ScPd5Ge2 (Immm)

This crystal was modelled from YPd5Ge2 (Immm) by replacing Y by Sc.

Method
The geometry is from PBEsol (VASP, 500 eV cutoff) under symmetry constraints. Values from the machine-learned potential PET-OMat-S follow a separate relaxation.

Computing times, on virtual CPUs of a shared Intel Xeon server
Method | k-points | One run
PBEsol (VASP) | 12×12×12 | 98 s on 16 CPUs
PET-OMat-S | n/a | under 1 s on 1 CPU
One run is the wall time to compute the 8-atom cell from scratch, at fixed geometry with those k-points, plus any analysis of its bands, orbitals and charges, which differs between methods.

The density of states is a broadened average over interpolated bands, and can be 20% or more from the value at the Fermi level itself.

Structure
The crystal is orthorhombic (Immm). Its primitive cell in JSON:
{"lattice_angstrom": [[-1.783, 3.6184, 4.9833], [1.783, -3.6184, 4.9833], [1.783, 3.6184, -4.9833]], "species": ["Ge", "Ge", "Sc", "Pd", "Pd", "Pd", "Pd", "Pd"], "fractional": [[0.2501, 0.7501, 0.5], [0.7499, 0.2499, 0.5], [0.0, 0.0, 0.0], [0.5, 0.0, 0.5], [0.5673, 0.3604, 0.2069], [0.4327, 0.6396, 0.7931], [0.1535, 0.3604, 0.7931], [0.8465, 0.6396, 0.2069]]}

Stability
At 0 K, PET-OMat-S finds it unstable, with imaginary vibration in a supercell of 64 atoms (down to 33i cm⁻¹).

Properties
Property | PBEsol | PET-OMat-S
Formation energy (eV/atom) | −0.591 | −0.565
Volume per atom (Å³) | 16.08 | 16.85
Bulk modulus (GPa) | n/a | 128
Density of states at E_F (states/eV per atom) | 0.44 | n/a

It has no band gap in PBEsol.